Relaxed structures: ZrCuGe2

In ZrCuGe2, every Cu atom was replaced by Ag or Au. Each began in the structure of ZrCuGe2, and the atoms and the lattice relaxed within its symmetry.

ZrCuGe2 (P4/nmm), relaxed in BLYP (VASP):
{"group": "P4/nmm", "origin": 2, "cell": {"a": 3.892, "c": 9.438}, "sites": [["Cu", "2a", 0.25, 0.75, 0], ["Ge", "2b", 0.25, 0.75, 0.5], ["Ge", "2c", 0.25, 0.25, 0.1738], ["Zr", "2c", 0.25, 0.25, 0.7363]]}

ZrCuGe2 (P4/nmm), relaxed in OFR2 (VASP):
{"group": "P4/nmm", "origin": 2, "cell": {"a": 3.768, "c": 9.135}, "sites": [["Cu", "2a", 0.25, 0.75, 0], ["Ge", "2b", 0.25, 0.75, 0.5], ["Ge", "2c", 0.25, 0.25, 0.1722], ["Zr", "2c", 0.25, 0.25, 0.7377]]}

ZrCuGe2 (P4/nmm), relaxed in r2SCAN+D3(BJ)+SOC (our DFT code):
{"group": "P4/nmm", "origin": 2, "cell": {"a": 3.768, "c": 9.127}, "sites": [["Cu", "2a", 0.25, 0.75, 0], ["Ge", "2b", 0.25, 0.75, 0.5], ["Ge", "2c", 0.25, 0.25, 0.1715], ["Zr", "2c", 0.25, 0.25, 0.7379]]}

ZrCuGe2 (P4/nmm), relaxed in HSE12s (our DFT code):
{"group": "P4/nmm", "origin": 2, "cell": {"a": 3.789, "c": 9.192}, "sites": [["Cu", "2a", 0.25, 0.75, 0], ["Ge", "2b", 0.25, 0.75, 0.5], ["Ge", "2c", 0.25, 0.25, 0.1751], ["Zr", "2c", 0.25, 0.25, 0.7369]]}

ZrCuGe2 (P4/nmm), relaxed in rev-vdW-DF2 (CP2K):
{"group": "P4/nmm", "origin": 2, "cell": {"a": 3.838, "c": 9.197}, "sites": [["Cu", "2a", 0.25, 0.75, 0], ["Ge", "2b", 0.25, 0.75, 0.5], ["Ge", "2c", 0.25, 0.25, 0.1751], ["Zr", "2c", 0.25, 0.25, 0.7389]]}

ZrAgGe2 (P4/nmm), relaxed in BLYP (VASP):
{"group": "P4/nmm", "origin": 2, "cell": {"a": 3.963, "c": 10.008}, "sites": [["Ag", "2a", 0.25, 0.75, 0], ["Ge", "2b", 0.25, 0.75, 0.5], ["Ge", "2c", 0.25, 0.25, 0.2068], ["Zr", "2c", 0.25, 0.25, 0.7224]]}

ZrAgGe2 (P4/nmm), relaxed in r2SCAN+D3(BJ)+SOC (our DFT code):
{"group": "P4/nmm", "origin": 2, "cell": {"a": 3.842, "c": 9.61}, "sites": [["Ag", "2a", 0.25, 0.75, 0], ["Ge", "2b", 0.25, 0.75, 0.5], ["Ge", "2c", 0.25, 0.25, 0.2029], ["Zr", "2c", 0.25, 0.25, 0.7248]]}

ZrAgGe2 (P4/nmm), relaxed in HSE12s (our DFT code):
{"group": "P4/nmm", "origin": 2, "cell": {"a": 3.861, "c": 9.659}, "sites": [["Ag", "2a", 0.25, 0.75, 0], ["Ge", "2b", 0.25, 0.75, 0.5], ["Ge", "2c", 0.25, 0.25, 0.2063], ["Zr", "2c", 0.25, 0.25, 0.7243]]}

ZrAuGe2 (P4/nmm), relaxed in BLYP (VASP):
{"group": "P4/nmm", "origin": 2, "cell": {"a": 4.017, "c": 9.794}, "sites": [["Au", "2a", 0.25, 0.75, 0], ["Ge", "2b", 0.25, 0.75, 0.5], ["Ge", "2c", 0.25, 0.25, 0.2106], ["Zr", "2c", 0.25, 0.25, 0.7272]]}

ZrAuGe2 (P4/nmm), relaxed in r2SCAN+D3(BJ)+SOC (our DFT code):
{"group": "P4/nmm", "origin": 2, "cell": {"a": 3.886, "c": 9.417}, "sites": [["Au", "2a", 0.25, 0.75, 0], ["Ge", "2b", 0.25, 0.75, 0.5], ["Ge", "2c", 0.25, 0.25, 0.2054], ["Zr", "2c", 0.25, 0.25, 0.7283]]}

ZrAuGe2 (P4/nmm), relaxed in rev-vdW-DF2 (CP2K):
{"group": "P4/nmm", "origin": 2, "cell": {"a": 3.958, "c": 9.461}, "sites": [["Au", "2a", 0.25, 0.75, 0], ["Ge", "2b", 0.25, 0.75, 0.5], ["Ge", "2c", 0.25, 0.25, 0.2076], ["Zr", "2c", 0.25, 0.25, 0.7317]]}

ZrAuGe2 (P4/nmm), held on the lattice of ZrCuGe2, relaxed in r2SCAN (our DFT code):
{"group": "P4/nmm", "origin": 2, "cell": {"a": 3.789, "c": 9.191}, "sites": [["Au", "2a", 0.25, 0.75, 0], ["Ge", "2b", 0.25, 0.75, 0.5], ["Ge", "2c", 0.25, 0.25, 0.211], ["Zr", "2c", 0.25, 0.25, 0.7279]]}

ZrAuGe2 (P4/nmm), held on the lattice of ZrCuGe2, relaxed in PBEsol (our DFT code):
{"group": "P4/nmm", "origin": 2, "cell": {"a": 3.771, "c": 9.051}, "sites": [["Au", "2a", 0.25, 0.75, 0], ["Ge", "2b", 0.25, 0.75, 0.5], ["Ge", "2c", 0.25, 0.25, 0.2139], ["Zr", "2c", 0.25, 0.25, 0.729]]}

ZrAuGe2 (P4/nmm), held on the lattice of ZrCuGe2, relaxed in BLYP (VASP):
{"group": "P4/nmm", "origin": 2, "cell": {"a": 3.892, "c": 9.438}, "sites": [["Au", "2a", 0.25, 0.75, 0], ["Ge", "2b", 0.25, 0.75, 0.5], ["Ge", "2c", 0.25, 0.25, 0.2145], ["Zr", "2c", 0.25, 0.25, 0.7273]]}

ZrAuGe2 (P4/nmm), held on the lattice of ZrCuGe2, relaxed in r2SCAN+D3(BJ)+SOC (our DFT code):
{"group": "P4/nmm", "origin": 2, "cell": {"a": 3.768, "c": 9.129}, "sites": [["Au", "2a", 0.25, 0.75, 0], ["Ge", "2b", 0.25, 0.75, 0.5], ["Ge", "2c", 0.25, 0.25, 0.2113], ["Zr", "2c", 0.25, 0.25, 0.7282]]}

ZrAuGe2 (P4/nmm), held on the lattice of ZrCuGe2, relaxed in HSE06 (our DFT code):
{"group": "P4/nmm", "origin": 2, "cell": {"a": 3.788, "c": 9.186}, "sites": [["Au", "2a", 0.25, 0.75, 0], ["Ge", "2b", 0.25, 0.75, 0.5], ["Ge", "2c", 0.25, 0.25, 0.2108], ["Zr", "2c", 0.25, 0.25, 0.7277]]}

ZrAuGe2 (P4/nmm), held on the lattice of ZrCuGe2, relaxed in HSE12s (our DFT code):
{"group": "P4/nmm", "origin": 2, "cell": {"a": 3.789, "c": 9.194}, "sites": [["Au", "2a", 0.25, 0.75, 0], ["Ge", "2b", 0.25, 0.75, 0.5], ["Ge", "2c", 0.25, 0.25, 0.2105], ["Zr", "2c", 0.25, 0.25, 0.7278]]}
